Relaxed structures: Cd4Zn2S3Se3

Shear strain was applied to Cd4Zn2S3Se3 between [11-20] and [0001]. The strain is the decrease of the right angle between them, in hundredths of a radian. Indices refer to the conventional cell of the ordered crystal (P3m1). Only the atoms relaxed in the strained cells.

Cd4Zn2S3Se3 (P3m1), relaxed in PBEsol (VASP):
{"group": "P3m1", "cell": {"a": 4.091, "c": 20.309}, "sites": [["Cd", "1a", 0, 0, 0.4997], ["Cd", "1c", "2/3", "1/3", 0.3324], ["Cd", "1c", "2/3", "1/3", 0.6662], ["Cd", "1c", "2/3", "1/3", 0.9929], ["S", "1a", 0, 0, 0.3756], ["S", "1c", "2/3", "1/3", 0.5427], ["S", "1c", "2/3", "1/3", 0.8688], ["Se", "1a", 0, 0, 0.0453], ["Se", "1a", 0, 0, 0.7182], ["Se", "1c", "2/3", "1/3", 0.2026], ["Zn", "1a", 0, 0, 0.1654], ["Zn", "1a", 0, 0, 0.8384]]}

Cd4Zn2S3Se3 (P3m1), +1.5% shear strain between [11-20] and [0001], relaxed in PBEsol (VASP):
12
Lattice="2.0457 0.0153 3.5433 2.0457 0.0153 -3.5433 0.1523 20.3081 0" pbc="T T T"
Zn 2.071 3.375 -3.543
Se 4.093 0.951 0
S 4.142 7.659 0
Cd 0.084 10.148 0
Se 4.2 14.616 0
Zn 0.127 17.027 0
Se 2.067 4.13 1.181
Cd 2.102 6.765 1.181
S 2.124 11.036 1.181
Cd 2.16 13.545 1.181
S 2.171 17.659 1.181
Cd 2.205 20.179 1.181

Cd4Zn2S3Se3 (P3m1), +3% shear strain between [11-20] and [0001], relaxed in PBEsol (VASP):
12
Lattice="2.0457 0.0307 3.5433 2.0457 0.0307 -3.5433 0.3046 20.3081 0" pbc="T T T"
Zn 2.301 17.058 -3.542
Se 4.094 0.981 -0.001
Zn 4.14 3.421 0.001
S 4.192 7.69 -0.001
Cd 0.168 10.148 0.001
Se 2.087 4.145 1.183
Cd 2.157 6.781 1.18
S 2.203 11.051 1.182
Cd 2.276 13.56 1.18
S 2.297 17.675 1.182
Cd 2.365 20.195 1.18
Se 2.264 14.616 3.542

Cd4Zn2S3Se3 (P3m1), +4.5% shear strain between [11-20] and [0001], relaxed in PBEsol (VASP):
12
Lattice="2.0457 0.046 3.5433 2.0457 0.046 -3.5433 0.457 20.3081 0" pbc="T T T"
Zn 2.429 17.073 -3.541
Se 4.097 1.011 -0.003
Zn 4.161 3.451 0.004
S 4.241 7.721 -0.003
Cd 0.252 10.148 0.002
Se 2.105 4.161 1.185
Cd 2.212 6.796 1.179
S 2.282 11.067 1.183
Cd 2.393 13.576 1.178
S 2.423 17.69 1.184
Cd 2.525 20.21 1.178
Se 2.375 14.631 3.54
